Relaxed structures: Mg2CdZnO4

In Mg2CdZnO4, every Mg atom was replaced by Cu or Sn. Each began in the structure of Mg2CdZnO4, and the atoms and the lattice relaxed within its symmetry.

Mg2CdZnO4 (P4/mmm), relaxed in AM05 (SIESTA):
{"group": "P4/mmm", "cell": {"a": 4.412, "c": 4.414}, "sites": [["Cd", "1c", 0.5, 0.5, 0], ["Mg", "2e", 0, 0.5, 0.5], ["O", "1b", 0, 0, 0.5], ["O", "1d", 0.5, 0.5, 0.5], ["O", "2f", 0, 0.5, 0], ["Zn", "1a", 0, 0, 0]]}

Cu2CdZnO4 (P4/mmm), unstable to distortion according to a learned potential, relaxed in PBEsol (our DFT code):
{"group": "P4/mmm", "cell": {"a": 4.357, "c": 4.366}, "sites": [["Cd", "1c", 0.5, 0.5, 0], ["Cu", "2e", 0, 0.5, 0.5], ["O", "1b", 0, 0, 0.5], ["O", "1d", 0.5, 0.5, 0.5], ["O", "2f", 0, 0.5, 0], ["Zn", "1a", 0, 0, 0]]}

Cu2CdZnO4 (P4/mmm), unstable to distortion according to a learned potential, relaxed in r2SCAN (our DFT code):
{"group": "P4/mmm", "cell": {"a": 4.371, "c": 4.379}, "sites": [["Cd", "1c", 0.5, 0.5, 0], ["Cu", "2e", 0, 0.5, 0.5], ["O", "1b", 0, 0, 0.5], ["O", "1d", 0.5, 0.5, 0.5], ["O", "2f", 0, 0.5, 0], ["Zn", "1a", 0, 0, 0]]}

Cu2CdZnO4 (P4/mmm), unstable to distortion according to a learned potential, relaxed in AM05 (SIESTA):
{"group": "P4/mmm", "cell": {"a": 4.365, "c": 4.367}, "sites": [["Cd", "1c", 0.5, 0.5, 0], ["Cu", "2e", 0, 0.5, 0.5], ["O", "1b", 0, 0, 0.5], ["O", "1d", 0.5, 0.5, 0.5], ["O", "2f", 0, 0.5, 0], ["Zn", "1a", 0, 0, 0]]}

Sn2CdZnO4 (P4/mmm), unstable to distortion according to a learned potential, relaxed in PBE (VASP):
{"group": "P4/mmm", "cell": {"a": 4.891, "c": 4.82}, "sites": [["Cd", "1c", 0.5, 0.5, 0], ["O", "1b", 0, 0, 0.5], ["O", "1d", 0.5, 0.5, 0.5], ["O", "2f", 0, 0.5, 0], ["Sn", "2e", 0, 0.5, 0.5], ["Zn", "1a", 0, 0, 0]]}

Sn2CdZnO4 (P4/mmm), unstable to distortion according to a learned potential, relaxed in r2SCAN (our DFT code):
{"group": "P4/mmm", "cell": {"a": 4.844, "c": 4.769}, "sites": [["Cd", "1c", 0.5, 0.5, 0], ["O", "1b", 0, 0, 0.5], ["O", "1d", 0.5, 0.5, 0.5], ["O", "2f", 0, 0.5, 0], ["Sn", "2e", 0, 0.5, 0.5], ["Zn", "1a", 0, 0, 0]]}

Sn2CdZnO4 (P4/mmm), unstable to distortion according to a learned potential, relaxed in AM05 (SIESTA):
{"group": "P4/mmm", "cell": {"a": 4.837, "c": 4.779}, "sites": [["Cd", "1c", 0.5, 0.5, 0], ["O", "1b", 0, 0, 0.5], ["O", "1d", 0.5, 0.5, 0.5], ["O", "2f", 0, 0.5, 0], ["Sn", "2e", 0, 0.5, 0.5], ["Zn", "1a", 0, 0, 0]]}
